Crystal record: RuNbO4 (I-4m2)

This crystal was derived from VNbO4 (Cmmm; itself made from VO2 by substitution) by replacing V by Ti, then replacing Ti by Ru, then relaxing it anew from a structure of space group I-4m2.

How was it computed?
We optimised the atoms and lattice with plane-wave PBE, keeping the symmetry. We then ran the hybrid HSE06 on the result. For comparison we relaxed it with the machine-learned potential MACE-MPA-0.

Computing times, on virtual CPUs of a shared Intel Xeon (Granite Rapids) server
Method | k-points | One run
PBE | 9×9×9 | 2.1 min on 1 CPU
r2SCAN | 9×9×9 | 2.5 min on 1 CPU
HSE06 | 5×5×5 | 3.5 min on 1 CPU
MACE-MPA-0 | n/a | under 1 s on 1 CPU
One run is the wall time to compute the 6-atom cell from scratch, at fixed geometry with those k-points, plus any analysis of its bands, orbitals and charges, which differs between methods.

A machine-learned potential finds that this structure, once disturbed, distorts and gains at least 36 meV per atom. The density of states is a broadened average over interpolated bands, and can be 20% or more from the value at the Fermi level itself. Bulk RuNbO4 (I-4m2) was computed with parallel spins. At its relaxed geometry under PBE, the lower of two antiparallel starts ends within 15 meV per magnetic atom, so the true order is left open.

What does the calculation predict?
Property | Method and value
Formation energy (eV/atom) | PBE gives −1.733, MACE-MPA-0 gives −1.857
Spin moment per atom (μB) | PBE gives 0.12, HSE06 gives 0.17
Volume per atom (Å³) | PBE gives 12.66, MACE-MPA-0 gives 12.56
Density of states at E_F (states/eV per atom) | PBE gives 0.59

It has no band gap in PBE, and the states at the Fermi level are mainly Ru d. r2SCAN in a DFT program disagrees on the density of states at E_F, giving 0.32 states/eV per atom.

What is known of its stability?
At 0 K, MACE-MPA-0 finds it unstable, with imaginary vibration at the zone centre (down to 67i cm⁻¹). In PBE another structure, of space group P21/c, lies 117 meV/atom lower.

Where are the atoms?
The crystal is tetragonal (I-4m2). Its primitive cell in extended XYZ format, in Å:
6
Lattice="0 -3.9716 0 -3.9716 0 0 1.9858 -1.9858 -4.8162" pbc="T T T"
O 0 -3.972 -2.102
O 0 -1.986 -0.406
O -1.986 -1.986 -2.714
O 0 -1.986 -4.41
Ru 0 0 0
Nb 0 -1.986 -2.408